Crystal record: PdCoB2 (I-4m2)

PdCoB2 was derived from FeCoB2 (I-4m2; itself made from FeB by substitution) by replacing Fe by Pd.

VASP relaxed the cell in PBE, with PBE PAW potentials (B, Co, Pd), a 520 eV cutoff, Gaussian smearing of 0.1 eV. A copy was also relaxed with the machine-learned potential PET-OMat-S.

Computing times, on virtual CPUs of a shared server
Method | k-points | One run
PBE (VASP) | 13×13×13 | 4.1 min on 1 CPU
r2SCAN (VASP) | 13×13×13 | 4.5 min on 4 CPUs
PET-OMat-S | n/a | under 1 s on 1 CPU
One run is the wall time to compute the 8-atom cell from scratch, at fixed geometry with those k-points, plus any analysis of its bands, orbitals and charges, which differs between methods.

The density of states is a broadened average over interpolated bands, and can be 20% or more from the value at the Fermi level itself. The properties listed below are for a state with no moment on Co.

Property | PBE | PET-OMat-S
Formation energy (eV/atom) | −0.153 | −0.123
Volume per atom (Å³) | 9.18 | 9.22
Bulk modulus (GPa) | n/a | 234
Density of states at E_F (states/eV per atom) | 0.30 | n/a

It has no band gap in PBE, and the states at the Fermi level are mainly Co d and Pd d.

At 0 K, PET-OMat-S finds no imaginary vibration in a supercell of 32 atoms.

The crystal is tetragonal, I-4m2 (No. 119), with a = 3.088 Å, c = 15.397 Å. Its sites are B 4e (0, 0, 0.3293), 4f (0, 1/2, 0.1091); Pd 4f (1/2, 0, 0.0574); Co 4e (0, 0, 0.1993).